Relaxed structures: ThSe2Cl2

In ThSe2Cl2, one Cl atom in 12 was replaced by O, S or Br. All runs used one cell of 30 atoms, in which the atoms and the lattice relaxed.

ThSe2Cl2 (C2/m), relaxed in rVV10:
{"group": "C2/m", "cell": {"a": 6.963, "b": 13.493, "c": 6.77, "beta": 111.02}, "sites": [["Cl", "8j", 0.2241, 0.2123, 0.7448], ["Se", "4i", 0.1516, 0, 0.3586], ["Se", "4i", 0.1527, 0.5, 0.8745], ["Th", "4g", 0, 0.1476, 0]]}

ThSe2Cl2 (C2/m), relaxed in r2SCAN+D4:
{"group": "C2/m", "cell": {"a": 6.965, "b": 13.364, "c": 6.881, "beta": 110.66}, "sites": [["Cl", "8j", 0.2247, 0.2128, 0.7522], ["Se", "4i", 0.1428, 0, 0.3464], ["Se", "4i", 0.1581, 0.5, 0.8697], ["Th", "4g", 0, 0.1478, 0]]}

ThSe2Cl2 (C2/m), relaxed in HSE06+D3(BJ):
{"group": "C2/m", "cell": {"a": 6.843, "b": 13.207, "c": 6.667, "beta": 111.37}, "sites": [["Cl", "8j", 0.2228, 0.2114, 0.7447], ["Se", "4i", 0.1523, 0.5, 0.8719], ["Se", "4i", 0.1566, 0, 0.3586], ["Th", "4g", 0, 0.1473, 0]]}

O substituting for Cl in ThSe2Cl2 (C2/m), 1 in 12, spin-polarized, relaxed in r2SCAN+D3(BJ):
30
Lattice="1.5267 -6.742 6.1916 1.4505 6.7195 6.1875 -8.7618 0.0475 7.3043" pbc="T T T"
Se 0.364 -0.013 2.227
Se -2.298 -0.048 4.36
Cl 0.051 -2.892 4.824
Cl 0.067 2.819 4.762
Se -4.118 0.018 5.821
Th 1.486 -4.751 6.231
Th -1.978 1.999 6.513
Th -2.115 -2.158 6.63
Se 0.051 -0.043 7.218
O -3.747 -3.046 7.708
Se -6.627 0.087 7.98
Cl -0.518 3.853 7.968
Cl -0.496 -3.939 8.057
Cl -3.972 2.836 8.338
Se -1.77 0.009 8.706
Se -4.227 0.075 11.071
Cl -1.878 2.785 11.086
Cl -1.893 -2.814 11.314
Cl -5.265 -3.822 11.74
Se 0.857 -0.054 11.732
Cl -5.288 3.945 11.694
Se -5.912 0.107 12.699
Th -3.85 -1.944 13.189
Th -3.665 2.225 13.212
Th -7.264 4.787 13.494
Se -1.664 -0.005 13.818
Cl -5.845 -2.803 14.981
Cl -5.738 3.044 14.999
Se -3.391 0.075 15.389
Se -6.125 0.045 17.493

O substituting for Cl in ThSe2Cl2 (C2/m), 1 in 12, spin-polarized, relaxed in rVV10:
30
Lattice="1.5422 -6.8086 6.127 1.471 6.7874 6.1233 -8.784 0.0447 7.2081" pbc="T T T"
Se 0.374 -0.008 2.253
Se -2.302 -0.061 4.267
Cl 0.068 -2.906 4.745
Cl 0.098 2.839 4.675
Se -4.144 0.015 5.791
Th 1.502 -4.793 6.154
Th -1.967 2.018 6.442
Th -2.112 -2.179 6.584
Se 0.109 -0.044 7.115
O -3.766 -3.077 7.666
Se -6.614 0.087 7.852
Cl -0.518 3.907 7.908
Cl -0.493 -3.993 8.008
Cl -3.988 2.865 8.27
Se -1.732 0.015 8.677
Se -4.238 0.076 10.877
Cl -1.84 2.806 10.947
Cl -1.864 -2.846 11.143
Cl -5.266 3.985 11.519
Cl -5.25 -3.866 11.551
Se 0.855 -0.05 11.617
Se -5.949 0.111 12.567
Th -3.844 -1.962 13.025
Th -3.662 2.24 13.073
Th -7.267 4.835 13.324
Se -1.624 -0.008 13.644
Cl -5.859 -2.83 14.831
Cl -5.76 3.066 14.858
Se -3.377 0.065 15.272
Se -6.13 0.046 17.219

O substituting for Cl in ThSe2Cl2 (C2/m), 1 in 12, spin-polarized, relaxed in r2SCAN+D4:
30
Lattice="1.5342 -6.749 6.2333 1.4552 6.7263 6.2296 -8.7779 0.0495 7.349" pbc="T T T"
Se 0.358 -0.013 2.23
Se -2.293 -0.043 4.399
Cl 0.066 2.824 4.806
Cl 0.052 -2.9 4.864
Se -4.12 0.019 5.854
Th 1.492 -4.755 6.276
Th -1.98 2 6.558
Th -2.118 -2.16 6.665
Se 0.046 -0.045 7.271
O -3.749 -3.051 7.743
Se -6.645 0.091 8.032
Cl -0.513 3.852 8.013
Cl -0.493 -3.937 8.099
Cl -3.974 2.843 8.386
Se -1.784 0.005 8.749
Se -4.226 0.073 11.157
Cl -1.884 2.792 11.161
Cl -1.892 -2.819 11.403
Cl -5.275 -3.821 11.828
Se 0.872 -0.055 11.815
Cl -5.299 3.95 11.779
Se -5.912 0.106 12.784
Th -3.85 -1.947 13.278
Th -3.666 2.231 13.293
Th -7.274 4.793 13.583
Se -1.667 -0.002 13.901
Cl -5.846 -2.808 15.072
Cl -5.736 3.054 15.085
Se -3.394 0.079 15.473
Se -6.123 0.046 17.625

O substituting for Cl in ThSe2Cl2 (C2/m), 1 in 12, spin-polarized, relaxed in HSE06+D3(BJ):
30
Lattice="1.4892 -6.6919 5.9922 1.4252 6.674 5.9904 -8.6079 0.0413 7.0778" pbc="T T T"
Se 0.367 -0.017 2.204
Se -2.292 -0.076 4.152
Cl 0.064 -2.839 4.648
Cl 0.093 2.772 4.566
Se -4.094 0.017 5.613
Th 1.459 -4.731 6.017
Th -1.953 1.977 6.281
Th -2.079 -2.127 6.444
Se 0.075 -0.032 6.978
O -3.694 -3.009 7.529
Se -6.477 0.064 7.735
Cl -0.546 3.849 7.725
Cl -0.507 -3.942 7.83
Cl -3.928 2.789 8.094
Se -1.734 0.036 8.475
Se -4.165 0.093 10.686
Cl -1.821 2.744 10.736
Cl -1.859 -2.764 10.9
Cl -5.147 -3.813 11.325
Se 0.799 -0.042 11.324
Cl -5.172 3.911 11.292
Se -5.837 0.119 12.321
Th -3.791 -1.916 12.771
Th -3.6 2.201 12.835
Th -7.146 4.759 13.054
Se -1.601 -0.013 13.423
Cl -5.779 -2.77 14.53
Cl -5.683 3.004 14.567
Se -3.314 0.059 14.989
Se -6.037 0.046 16.861

S substituting for Cl in ThSe2Cl2 (C2/m), 1 in 12, spin-polarized, relaxed in r2SCAN+D3(BJ):
30
Lattice="1.4877 -6.7675 6.1692 1.4798 6.7435 6.1452 -8.8644 -0.0075 7.3017" pbc="T T T"
Se 0.375 0.003 2.221
Se -2.339 -0.029 4.295
Cl 0.016 -2.94 4.747
Cl 0.058 2.863 4.708
Se -4.105 0.011 5.827
Th 1.476 -4.776 6.182
Th -1.965 2.001 6.467
Th -2.059 -2.088 6.582
Se 0.121 -0.021 7.063
Cl -0.55 3.886 7.927
Cl -0.478 -3.91 7.994
Se -6.732 -0.006 7.956
S -3.945 -2.835 8.311
Cl -3.977 2.8 8.305
Se -1.608 0.036 8.656
Se -4.264 -0.014 10.973
Cl -1.947 2.808 11.191
Cl -1.915 -2.838 11.273
Cl -5.373 -3.935 11.677
Se 0.834 -0.032 11.707
Cl -5.394 3.897 11.654
Se -5.997 -0.006 12.545
Th -3.927 -2.055 13.093
Th -3.852 2.12 13.155
Th -7.374 4.749 13.464
Se -1.796 -0.048 13.748
Cl -5.927 -2.883 14.898
Cl -5.988 2.845 14.895
Se -3.542 -0.039 15.294
Se -6.281 -0.035 17.43

S substituting for Cl in ThSe2Cl2 (C2/m), 1 in 12, spin-polarized, relaxed in rVV10:
30
Lattice="1.502 -6.8324 6.1127 1.4999 6.8094 6.0888 -8.8814 -0.0113 7.2141" pbc="T T T"
Se 0.394 0.003 2.258
Se -2.345 -0.028 4.199
Cl 0.087 2.884 4.635
Cl 0.04 -2.959 4.671
Se -4.135 0.012 5.79
Th 1.494 -4.819 6.124
Th -1.957 2.019 6.409
Th -2.056 -2.109 6.522
Se 0.167 -0.026 6.977
Se -6.71 -0.012 7.844
Cl -0.551 3.933 7.885
Cl -0.481 -3.956 7.952
S -3.97 -2.856 8.256
Cl -3.996 2.825 8.25
Se -1.584 0.034 8.633
Se -4.272 -0.019 10.79
Cl -1.907 2.827 11.048
Cl -1.879 -2.864 11.127
Cl -5.354 -3.982 11.52
Cl -5.373 3.935 11.495
Se 0.835 -0.03 11.62
Se -6.03 -0.003 12.424
Th -3.919 -2.068 12.951
Th -3.84 2.132 13.019
Th -7.37 4.789 13.321
Se -1.746 -0.05 13.587
Cl -5.94 -2.903 14.771
Cl -6 2.857 14.771
Se -3.518 -0.043 15.193
Se -6.277 -0.039 17.193

S substituting for Cl in ThSe2Cl2 (C2/m), 1 in 12, spin-polarized, relaxed in r2SCAN+D4:
30
Lattice="1.4941 -6.7735 6.2108 1.4851 6.7475 6.1847 -8.8871 -0.0078 7.3469" pbc="T T T"
Se 0.368 0.003 2.222
Se -2.339 -0.03 4.337
Cl 0.054 2.868 4.747
Cl 0.013 -2.948 4.789
Se -4.108 0.009 5.868
Th 1.481 -4.779 6.225
Th -1.969 2.001 6.508
Th -2.062 -2.09 6.625
Se 0.117 -0.021 7.11
Cl -0.473 -3.909 8.038
Se -6.758 -0.007 8.007
Cl -0.546 3.885 7.968
Cl -3.981 2.805 8.349
S -3.948 -2.842 8.356
Se -1.614 0.036 8.701
Se -4.268 -0.017 11.057
Cl -1.955 2.816 11.271
Cl -1.923 -2.849 11.355
Cl -5.41 3.896 11.738
Cl -5.389 -3.937 11.762
Se 0.847 -0.034 11.784
Se -6.001 -0.008 12.627
Th -3.934 -2.061 13.177
Th -3.858 2.125 13.238
Th -7.393 4.75 13.55
Se -1.805 -0.05 13.83
Cl -5.933 -2.891 14.985
Cl -5.995 2.85 14.98
Se -3.551 -0.04 15.376
Se -6.287 -0.037 17.556

S substituting for Cl in ThSe2Cl2 (C2/m), 1 in 12, spin-polarized, relaxed in HSE06+D3(BJ):
30
Lattice="1.4713 -6.711 5.9913 1.4734 6.6927 5.9717 -8.6974 -0.0118 7.0695" pbc="T T T"
Se 0.383 -0.002 2.245
Se -2.32 -0.039 4.102
Cl 0.06 -2.89 4.591
Cl 0.116 2.817 4.554
Se -4.065 0.019 5.665
Th 1.449 -4.749 6.03
Th 1.469 4.731 6.012
Th -1.901 1.933 6.278
Th -1.998 -2.009 6.39
Se 0.198 -0.029 6.885
Se -6.573 -0.015 7.742
Cl -0.559 3.867 7.73
Cl -0.498 -3.891 7.797
S -3.891 -2.778 8.112
Cl -3.914 2.76 8.088
Se -1.518 0.04 8.49
Se -4.143 -0.012 10.579
Cl -1.848 2.806 10.836
Cl -1.812 -2.822 10.903
Cl -5.249 -3.961 11.281
Cl -5.26 3.91 11.262
Se 0.812 -0.026 11.398
Se -5.865 -0.003 12.126
Th -3.834 -2.08 12.658
Th -3.748 2.155 12.751
Se -1.75 -0.044 13.278
Cl -5.821 -2.831 14.463
Cl -5.88 2.786 14.472
Se -3.48 -0.046 14.816
Se -6.152 -0.034 16.884

Br substituting for Cl in ThSe2Cl2 (C2/m), 1 in 12, relaxed in r2SCAN+D3(BJ):
30
Lattice="1.6052 -6.6664 6.2867 1.6313 6.7073 6.3251 -8.7814 0.0032 7.2591" pbc="T T T"
Se 0.356 -0.01 2.209
Se -2.201 0.041 4.399
Cl 0.168 -2.837 4.806
Cl 0.17 2.877 4.836
Se -3.968 0.025 5.97
Th 1.618 4.735 6.317
Th -1.829 -1.947 6.591
Th -1.832 1.994 6.625
Se 0.31 0.021 7.23
Se -6.652 -0.009 7.904
Cl -0.386 -3.808 8.076
Cl -0.397 3.865 8.101
Cl -3.849 2.84 8.421
Br -3.895 -2.789 8.543
Se -1.445 0.009 8.813
Se -4.051 0.017 11.034
Cl -1.669 -2.788 11.469
Cl -1.683 2.885 11.486
Cl -5.143 -3.834 11.785
Cl -5.153 3.875 11.783
Se 1.098 0.054 11.974
Se -5.838 0.004 12.582
Th -3.72 1.986 13.235
Th -3.699 -1.956 13.25
Th -7.168 -4.69 13.555
Se -1.578 0.026 13.902
Cl -5.713 -2.828 15.03
Cl -5.748 2.831 15.02
Se -3.362 0.02 15.453
Se -5.915 0.053 17.664

Br substituting for Cl in ThSe2Cl2 (C2/m), 1 in 12, relaxed in rVV10:
30
Lattice="1.6042 -6.7393 6.2139 1.6328 6.7829 6.2537 -8.7962 0.0026 7.1796" pbc="T T T"
Se 0.382 -0.013 2.246
Se -2.227 0.049 4.287
Cl 0.18 -2.866 4.711
Cl 0.18 2.904 4.748
Se -4.014 0.027 5.928
Th 1.618 4.79 6.247
Th -1.834 -1.966 6.507
Th -1.837 2.014 6.554
Se 0.344 0.021 7.119
Se -6.624 -0.011 7.787
Cl -0.402 -3.85 8.02
Cl -0.411 3.913 8.048
Cl -3.869 2.866 8.367
Br -3.918 -2.811 8.478
Se -1.432 0.005 8.771
Se -4.08 0.017 10.85
Cl -1.661 -2.81 11.308
Cl -1.677 2.913 11.314
Cl -5.142 -3.884 11.625
Cl -5.154 3.924 11.613
Se 1.056 0.057 11.872
Se -5.888 0.002 12.469
Th -3.708 -1.974 13.105
Th -3.729 2.006 13.081
Th -7.183 -4.745 13.407
Se -1.545 0.029 13.716
Cl -5.739 -2.852 14.9
Cl -5.772 2.856 14.885
Se -3.351 0.025 15.337
Se -5.952 0.056 17.41

Br substituting for Cl in ThSe2Cl2 (C2/m), 1 in 12, relaxed in r2SCAN+D4:
30
Lattice="1.6205 -6.674 6.3346 1.6461 6.7144 6.373 -8.794 0.0034 7.2965" pbc="T T T"
Se 0.348 -0.01 2.209
Se -2.186 0.039 4.444
Cl 0.177 -2.842 4.854
Cl 0.178 2.884 4.882
Se -3.959 0.024 6.008
Th 1.633 4.739 6.364
Th -1.823 -1.95 6.638
Th -1.827 1.998 6.668
Se 0.314 0.022 7.282
Se -6.667 -0.009 7.949
Cl -0.374 -3.811 8.122
Cl -0.385 3.866 8.145
Cl -3.847 2.847 8.462
Br -3.892 -2.795 8.591
Se -1.446 0.011 8.859
Se -4.03 0.017 11.122
Cl -1.656 -2.797 11.557
Cl -1.667 2.891 11.58
Cl -5.138 -3.835 11.871
Cl -5.147 3.875 11.87
Se 1.131 0.053 12.06
Se -5.823 0.005 12.662
Th -3.688 -1.959 13.337
Th -3.708 1.989 13.326
Th -7.165 -4.695 13.639
Se -1.569 0.026 13.999
Cl -5.705 -2.835 15.115
Cl -5.741 2.837 15.106
Se -3.36 0.018 15.542
Se -5.888 0.053 17.796

Br substituting for Cl in ThSe2Cl2 (C2/m), 1 in 12, relaxed in HSE06+D3(BJ):
30
Lattice="1.5588 -6.6031 6.0975 1.5817 6.6411 6.1329 -8.6547 0.0039 7.0739" pbc="T T T"
Se 0.385 -0.009 2.204
Se -2.217 0.045 4.216
Cl 0.162 -2.797 4.625
Cl 0.163 2.827 4.663
Se -3.957 0.023 5.801
Th 1.569 4.696 6.129
Th -1.82 -1.924 6.392
Th -1.823 1.964 6.438
Se 0.315 0.016 7.018
Se -6.526 -0.006 7.696
Cl -0.417 -3.786 7.875
Cl -0.427 3.845 7.901
Cl -3.823 2.79 8.222
Br -3.866 -2.744 8.326
Se -1.415 -0.001 8.613
Se -4.055 0.011 10.665
Cl -1.66 -2.739 11.111
Cl -1.683 2.832 11.108
Cl -5.081 -3.818 11.429
Cl -5.093 3.861 11.418
Se 1.003 0.052 11.624
Se -5.816 -0.002 12.227
Th -3.701 1.958 12.85
Th -3.676 -1.929 12.878
Th -7.088 -4.652 13.185
Se -1.558 0.031 13.5
Cl -5.674 -2.779 14.645
Cl -5.705 2.784 14.628
Se -3.316 0.028 15.066
Se -5.912 0.052 17.111
